Relaxed structures: AgNO3

Shear strain was applied to AgNO3 between [0001] and [11-20]. The strain is the decrease of the right angle between them, in hundredths of a radian. Indices refer to the conventional cell of the ordered crystal (R-3c). Only the atoms relaxed in the strained cells.

AgNO3 (R-3c), relaxed in mBEEF (VASP):
{"group": "R-3c", "cell": {"a": 5.259, "c": 17.528}, "sites": [["Ag", "6b", 0, 0, 0], ["N", "6a", 0, 0, 0.25], ["O", "18e", 0, 0.2403, 0.75]]}

AgNO3 (R-3c), +1.5% shear strain between [0001] and [11-20], relaxed in r2SCAN (our DFT code):
{"group": "P-1", "cell": {"a": 5.157, "b": 5.157, "c": 6.378, "alpha": 89.62, "beta": 66.57, "gamma": 60.0}, "sites": [["Ag", "1a", 0, 0, 0], ["Ag", "1g", 0, 0.5, 0.5], ["N", "2i", 0.4998, 0.2498, 0.75], ["O", "2i", 0.2563, 0.4936, 0.75], ["O", "2i", 0.2565, 0.7501, 0.25], ["O", "2i", 0.4999, 0.0061, 0.75]]}

AgNO3 (R-3c), +1.5% shear strain between [0001] and [11-20], relaxed in PBEsol (our DFT code):
{"group": "P-1", "cell": {"a": 5.096, "b": 5.096, "c": 6.379, "alpha": 89.62, "beta": 66.87, "gamma": 60.0}, "sites": [["Ag", "1a", 0, 0, 0], ["Ag", "1g", 0, 0.5, 0.5], ["N", "2i", 0.4998, 0.2499, 0.75], ["O", "2i", 0.2528, 0.7498, 0.2497], ["O", "2i", 0.2529, 0.4974, 0.7494], ["O", "2i", 0.4999, 0.0026, 0.7503]]}

AgNO3 (R-3c), +1.5% shear strain between [0001] and [11-20], relaxed in mBEEF (VASP):
{"group": "P-1", "cell": {"a": 5.259, "b": 5.259, "c": 6.55, "alpha": 66.75, "beta": 89.62, "gamma": 60.0}, "sites": [["Ag", "1a", 0, 0, 0], ["Ag", "1f", 0.5, 0, 0.5], ["N", "2i", 0.2497, 0.4998, 0.75], ["O", "2i", 0.0096, 0.4998, 0.7503], ["O", "2i", 0.25, 0.7399, 0.7504], ["O", "2i", 0.4899, 0.26, 0.7494]]}

AgNO3 (R-3c), +3% shear strain between [0001] and [11-20], relaxed in r2SCAN (our DFT code):
{"group": "P-1", "cell": {"a": 5.157, "b": 5.157, "c": 6.344, "alpha": 89.23, "beta": 66.86, "gamma": 60.01}, "sites": [["Ag", "1a", 0, 0, 0], ["Ag", "1g", 0, 0.5, 0.5], ["N", "2i", 0.4996, 0.2494, 0.75], ["O", "2i", 0.2562, 0.4934, 0.75], ["O", "2i", 0.2567, 0.7503, 0.2501], ["O", "2i", 0.4998, 0.0059, 0.75]]}

AgNO3 (R-3c), +3% shear strain between [0001] and [11-20], relaxed in PBEsol (our DFT code):
{"group": "P-1", "cell": {"a": 5.096, "b": 5.096, "c": 6.345, "alpha": 89.23, "beta": 67.16, "gamma": 60.01}, "sites": [["Ag", "1a", 0, 0, 0], ["Ag", "1g", 0, 0.5, 0.5], ["N", "2i", 0.4996, 0.2499, 0.75], ["O", "2i", 0.2533, 0.7495, 0.2493], ["O", "2i", 0.2533, 0.4974, 0.7488], ["O", "2i", 0.4997, 0.0027, 0.7505]]}

AgNO3 (R-3c), +3% shear strain between [0001] and [11-20], relaxed in mBEEF (VASP):
{"group": "P-1", "cell": {"a": 5.259, "b": 5.259, "c": 6.515, "alpha": 89.23, "beta": 67.03, "gamma": 60.01}, "sites": [["Ag", "1a", 0, 0, 0], ["Ag", "1g", 0, 0.5, 0.5], ["N", "2i", 0.4998, 0.2503, 0.75], ["O", "2i", 0.2604, 0.7491, 0.2491], ["O", "2i", 0.2607, 0.4905, 0.7487], ["O", "2i", 0.4999, 0.0103, 0.7504]]}

AgNO3 (R-3c), +4.5% shear strain between [0001] and [11-20], relaxed in r2SCAN (our DFT code):
{"group": "P-1", "cell": {"a": 5.158, "b": 5.158, "c": 6.311, "alpha": 88.85, "beta": 67.14, "gamma": 60.01}, "sites": [["Ag", "1a", 0, 0, 0], ["Ag", "1g", 0, 0.5, 0.5], ["N", "2i", 0.4993, 0.2494, 0.75], ["O", "2i", 0.2562, 0.4935, 0.75], ["O", "2i", 0.257, 0.7501, 0.25], ["O", "2i", 0.4997, 0.0059, 0.75]]}

AgNO3 (R-3c), +4.5% shear strain between [0001] and [11-20], relaxed in PBEsol (our DFT code):
{"group": "P-1", "cell": {"a": 5.096, "b": 5.096, "c": 6.311, "alpha": 88.84, "beta": 67.45, "gamma": 60.01}, "sites": [["Ag", "1a", 0, 0, 0], ["Ag", "1g", 0, 0.5, 0.5], ["N", "2i", 0.4994, 0.2498, 0.75], ["O", "2i", 0.2536, 0.4974, 0.7483], ["O", "2i", 0.2537, 0.7491, 0.2489], ["O", "2i", 0.4995, 0.0028, 0.7507]]}

AgNO3 (R-3c), +4.5% shear strain between [0001] and [11-20], relaxed in mBEEF (VASP):
{"group": "P-1", "cell": {"a": 5.259, "b": 5.259, "c": 6.48, "alpha": 67.32, "beta": 88.84, "gamma": 60.01}, "sites": [["Ag", "1a", 0, 0, 0], ["Ag", "1f", 0.5, 0, 0.5], ["N", "2i", 0.2501, 0.4996, 0.75], ["O", "2i", 0.0102, 0.4996, 0.7506], ["O", "2i", 0.2509, 0.7393, 0.7511], ["O", "2i", 0.4903, 0.2608, 0.7484]]}
